Relaxed structures: PbSn3Te4

In PbSn3Te4, a fraction x of the Te atoms was replaced by Se. Every composition used one cell of 8 atoms with 4 of these sites, and the atoms and the lattice relaxed.

PbSn3Te4 (Cmmm), relaxed in LDA (GPAW):
{"group": "Cmmm", "cell": {"a": 8.857, "b": 12.515, "c": 4.418}, "sites": [["Pb", "2a", 0, 0, 0], ["Sn", "2b", 0, 0.5, 0], ["Sn", "4f", 0.25, 0.25, 0.5], ["Te", "4h", 0.2448, 0.5, 0.5], ["Te", "4i", 0, 0.2525, 0]]}

PbSn3Te4 (Cmmm), relaxed in SG4 (VASP):
{"group": "Cmmm", "cell": {"a": 8.921, "b": 12.599, "c": 4.447}, "sites": [["Pb", "2a", 0, 0, 0], ["Sn", "2b", 0, 0.5, 0], ["Sn", "4f", 0.25, 0.25, 0.5], ["Te", "4h", 0.2442, 0.5, 0.5], ["Te", "4i", 0, 0.2528, 0]]}

PbSn3Te4 (Cmmm), relaxed in WC (SIESTA):
{"group": "Cmmm", "cell": {"a": 9.011, "b": 12.722, "c": 4.489}, "sites": [["Pb", "2a", 0, 0, 0], ["Sn", "2b", 0, 0.5, 0], ["Sn", "4f", 0.25, 0.25, 0.5], ["Te", "4h", 0.245, 0.5, 0.5], ["Te", "4i", 0, 0.2524, 0]]}

PbSn3Te2Se2 (Cmmm), unstable to distortion according to a learned potential, relaxed in LDA (GPAW):
{"group": "Cmmm", "cell": {"a": 8.649, "b": 12.193, "c": 4.318}, "sites": [["Pb", "2a", 0, 0, 0], ["Se", "4i", 0, 0.2527, 0], ["Sn", "2b", 0, 0.5, 0], ["Sn", "4f", 0.25, 0.25, 0.5], ["Te", "4h", 0.2448, 0.5, 0.5]]}

PbSn3Te2Se2 (Cmmm), unstable to distortion according to a learned potential, relaxed in SG4 (VASP):
{"group": "Cmmm", "cell": {"a": 8.712, "b": 12.281, "c": 4.348}, "sites": [["Pb", "2a", 0, 0, 0], ["Se", "4i", 0, 0.2531, 0], ["Sn", "2b", 0, 0.5, 0], ["Sn", "4f", 0.25, 0.25, 0.5], ["Te", "4h", 0.2443, 0.5, 0.5]]}

PbSn3Te2Se2 (Cmmm), unstable to distortion according to a learned potential, relaxed in WC (SIESTA):
{"group": "Cmmm", "cell": {"a": 8.795, "b": 12.404, "c": 4.393}, "sites": [["Pb", "2a", 0, 0, 0], ["Se", "4i", 0, 0.2527, 0], ["Sn", "2b", 0, 0.5, 0], ["Sn", "4f", 0.25, 0.25, 0.5], ["Te", "4h", 0.245, 0.5, 0.5]]}

PbSn3Se4 (Cmmm), relaxed in PBEsol (VASP):
{"group": "Cmmm", "cell": {"a": 8.472, "b": 11.97, "c": 4.229}, "sites": [["Pb", "2a", 0, 0, 0], ["Se", "4h", 0.2444, 0.5, 0.5], ["Se", "4i", 0, 0.2527, 0], ["Sn", "2b", 0, 0.5, 0], ["Sn", "4f", 0.25, 0.25, 0.5]]}

PbSn3Se4 (Cmmm), relaxed in SG4 (VASP):
{"group": "Cmmm", "cell": {"a": 8.44, "b": 11.925, "c": 4.212}, "sites": [["Pb", "2a", 0, 0, 0], ["Se", "4h", 0.244, 0.5, 0.5], ["Se", "4i", 0, 0.2529, 0], ["Sn", "2b", 0, 0.5, 0], ["Sn", "4f", 0.25, 0.25, 0.5]]}
